Crystal record: NbTaC2 (P4mm)

NbTaC2 was modelled from TiTaC2 (P4mm; itself made from TaC by substitution) by replacing Ti by Nb.

We optimised the atoms and lattice with plane-wave r2SCAN in our DFT code, keeping the symmetry. For comparison we relaxed it with PBEsol (our DFT code).

Computing times, on virtual CPUs of a shared AMD EPYC server
Method | k-points | One run
r2SCAN (our DFT code) | 10×10×2 | 62 s on 1 CPU
PBEsol (our DFT code) | 10×10×2 | 48 s on 1 CPU
MS2 (VASP) | 10×10×2 | not given
HSE06 (our DFT code) | 10×10×2 | 79 s on 4 CPUs
One run is the wall time to compute the 12-atom cell from scratch, at fixed geometry with those k-points, plus any analysis of its bands, orbitals and charges, which differs between methods.

The formation energy's elemental references include diamond-cubic C. The resistivity is only the part that phonons cause in a perfect, ordered crystal, by the Boltzmann equation with harmonic phonons and no thermal expansion. In tests, half of 74 compounds measured 1.1 to 2 times r2SCAN's value, or 1.2 to 2.1 times PBEsol's, in part from their defects. A quarter measured more, carbides often several times as much, and a few about a third less than was computed. Spin-orbit coupling is left out, and can matter with Ta: in tests with Ta, W, Re, Ir and Pt, leaving it out put the resistivity 4 to 36% low. The mean over directions is the inverse of the mean conductivity, and is near a polycrystal's value.

The crystal is tetragonal (P4mm). Its primitive cell in JSON:
{"lattice_angstrom": [[3.1605, 0.0, 0.0], [0.0, 3.1605, 0.0], [0.0, 0.0, 13.4357]], "species": ["C", "C", "C", "C", "C", "C", "Nb", "Nb", "Nb", "Ta", "Ta", "Ta"], "fractional": [[0.0, 0.0, 0.1651], [0.5, 0.5, 0.3314], [0.0, 0.0, 0.5026], [0.5, 0.5, 0.666], [0.0, 0.0, 0.8323], [0.5, 0.5, 0.0027], [0.0, 0.0, 0.3353], [0.5, 0.5, 0.4963], [0.5, 0.5, 0.835], [0.0, 0.0, 0.9965], [0.5, 0.5, 0.1686], [0.0, 0.0, 0.6683]]}

At 0 K, r2SCAN finds an imaginary vibration in a supercell of 384 atoms, which may only come from too few k-points, though PBEsol finds no imaginary vibration in a supercell of 384 atoms.

Method | Formation energy (eV/atom) | Volume per atom (Å³) | Resistivity from phonons at 300 K (mean over directions), in μΩ cm | Bulk modulus (GPa)
r2SCAN | −0.724 | 11.18 | n/a | n/a
PBEsol | −0.664 | 10.98 | 17.9 | 332

It has no band gap in r2SCAN, and the states at the Fermi level are mainly Nb d, Ta d and C p. It has none in HSE06 either.

A sample of this composition has been made, with a cell that fits Fm-3m (Demirskyi et al., 2022).